Relaxed structures: MnCu4In

Films of MnCu4In with (10-10) faces were cut to different thicknesses. Each has the bulk's composition, and bare surfaces. The in-plane lattice was held at the bulk's, and all atoms relaxed.

MnCu4In (P63mc), spin-polarized, relaxed in PBEsol:
{"group": "P6_3mc", "cell": {"a": 4.87, "c": 7.816}, "sites": [["Cu", "2a", 0, 0, 0.4364], ["Cu", "6c", 0.1696, 0.3392, 0.1862], ["In", "2b", "1/3", "2/3", 0.8739], ["Mn", "2b", "1/3", "2/3", 0.5002]]}

The (10-10) surface of MnCu4In (P63mc), 4.2 Å film, spin-polarized, relaxed in PBEsol:
12
Lattice="4.87 0 0 0 7.8166 0 0 0 15.8604" pbc="T T F"
In 0 4.953 6.446
Cu 2.435 6.366 6.518
Mn 0 7.762 6.848
Cu 1.188 2.447 7.161
Cu 3.682 2.447 7.161
Cu 2.435 0.5 7.897
Cu 2.435 4.408 7.963
Cu 1.188 6.355 8.699
Cu 3.682 6.355 8.699
Mn 0 3.853 9.012
Cu 2.435 2.457 9.343
In 0 1.044 9.414

The (10-10) surface of MnCu4In (P63mc), 4.2 Å film, spin-polarized, relaxed in r2SCAN:
12
Lattice="4.9126 0 0 0 7.8841 0 0 0 15.8604" pbc="T T F"
In 0 4.963 6.458
Cu 2.456 6.369 6.525
Mn 0 7.847 6.739
Cu 1.197 2.499 7.176
Cu 3.716 2.499 7.176
Cu 2.456 0.508 7.837
Cu 2.456 4.45 8.024
Cu 1.197 6.441 8.684
Cu 3.716 6.441 8.684
Mn 0 3.905 9.121
Cu 2.456 2.427 9.336
In 0 1.021 9.403

The (10-10) surface of MnCu4In (P63mc), 8.4 Å film, spin-polarized, relaxed in PBEsol:
24
Lattice="4.87 0 0 0 7.8166 0 0 0 20.078" pbc="T T F"
In 0 4.906 6.531
Cu 2.435 6.356 6.483
Mn 0 7.78 6.817
Cu 1.172 2.452 7.181
Cu 3.698 2.452 7.181
Cu 2.435 0.511 7.81
Cu 2.435 4.397 7.889
Cu 1.212 6.383 8.683
Cu 3.658 6.383 8.683
Cu 2.435 2.424 9.319
Mn 0 3.907 9.284
In 0 0.995 9.417
In 2.435 4.903 10.661
Cu 0 6.332 10.759
Mn 2.435 7.816 10.794
Cu 1.223 2.475 11.395
Cu 3.647 2.475 11.395
Cu 0 0.488 12.189
Cu 0 4.419 12.268
Cu 1.263 6.36 12.897
Cu 3.607 6.36 12.897
Mn 2.435 3.872 13.261
In 2.435 0.998 13.547
Cu 0 2.448 13.596

The (10-10) surface of MnCu4In (P63mc), 8.4 Å film, spin-polarized, relaxed in r2SCAN:
24
Lattice="4.9126 0 0 0 7.8841 0 0 0 20.078" pbc="T T F"
In 0 4.941 6.483
Cu 2.456 6.398 6.472
Mn 0 7.853 6.721
Cu 1.181 2.486 7.173
Cu 3.732 2.486 7.173
Cu 2.456 0.522 7.782
Cu 2.456 4.435 7.879
Cu 1.225 6.439 8.67
Cu 3.688 6.439 8.67
Cu 2.456 2.435 9.316
Mn 0 3.944 9.274
In 0 0.991 9.401
In 2.456 4.933 10.677
Mn 2.456 0.002 10.804
Cu 0 6.377 10.762
Cu 1.232 2.497 11.408
Cu 3.681 2.497 11.408
Cu 0 0.493 12.199
Cu 0 4.464 12.296
Cu 1.275 6.428 12.905
Cu 3.637 6.428 12.905
Mn 2.456 3.911 13.357
In 2.456 0.999 13.595
Cu 0 2.456 13.606

The (10-10) surface of MnCu4In (P63mc), 12.7 Å film, spin-polarized, relaxed in PBEsol:
36
Lattice="4.87 0 0 0 7.8166 0 0 0 24.2956" pbc="T T F"
In 0 4.896 6.531
Cu 2.435 6.366 6.486
Mn 0 7.776 6.814
Cu 1.17 2.45 7.195
Cu 3.7 2.45 7.195
Cu 2.435 0.513 7.83
Cu 2.435 4.396 7.895
Cu 1.217 6.366 8.676
Cu 3.653 6.366 8.676
Cu 2.435 2.442 9.331
Mn 0 3.912 9.307
In 0 1.003 9.417
Cu 0 6.36 10.727
In 2.435 4.893 10.752
Mn 2.435 7.814 10.751
Cu 1.242 2.46 11.423
Cu 3.628 2.46 11.423
Cu 0 4.405 12.137
Cu 0 0.497 12.159
Cu 1.242 6.369 12.873
Cu 3.628 6.369 12.873
In 2.435 0.985 13.544
Mn 2.435 3.906 13.544
Cu 0 2.452 13.569
In 0 4.911 14.879
Mn 0 0.004 14.988
Cu 2.435 6.35 14.965
Cu 1.217 2.458 15.619
Cu 3.653 2.458 15.619
Cu 2.435 0.488 16.4
Cu 2.435 4.422 16.466
Cu 1.17 6.359 17.1
Cu 3.7 6.359 17.1
Mn 0 3.867 17.482
In 0 0.988 17.765
Cu 2.435 2.458 17.809

The (10-10) surface of MnCu4In (P63mc), 12.7 Å film, spin-polarized, relaxed in r2SCAN:
36
Lattice="4.9126 0 0 0 7.8841 0 0 0 24.2956" pbc="T T F"
In 0 4.923 6.479
Cu 2.456 6.396 6.463
Mn 0 7.858 6.693
Cu 1.179 2.485 7.17
Cu 3.733 2.485 7.17
Cu 2.456 0.522 7.779
Cu 2.456 4.433 7.882
Cu 1.228 6.427 8.644
Cu 3.685 6.427 8.644
Cu 2.456 2.444 9.307
Mn 0 3.947 9.294
In 0 0.997 9.385
In 2.456 4.932 10.738
Cu 0 6.419 10.716
Mn 2.456 0.006 10.751
Cu 1.251 2.483 11.415
Cu 3.662 2.483 11.415
Cu 0 4.448 12.134
Cu 0 0.506 12.162
Cu 1.251 6.425 12.881
Cu 3.662 6.425 12.881
Mn 2.456 3.948 13.544
In 2.456 0.99 13.557
Cu 0 2.477 13.58
In 0 4.939 14.911
Mn 0 0.004 15.002
Cu 2.456 6.386 14.988
Cu 1.228 2.485 15.652
Cu 3.685 2.485 15.652
Cu 2.456 0.49 16.413
Cu 2.456 4.464 16.516
Cu 1.179 6.427 17.126
Cu 3.733 6.427 17.126
Mn 0 3.916 17.603
In 0 0.981 17.816
Cu 2.456 2.454 17.832
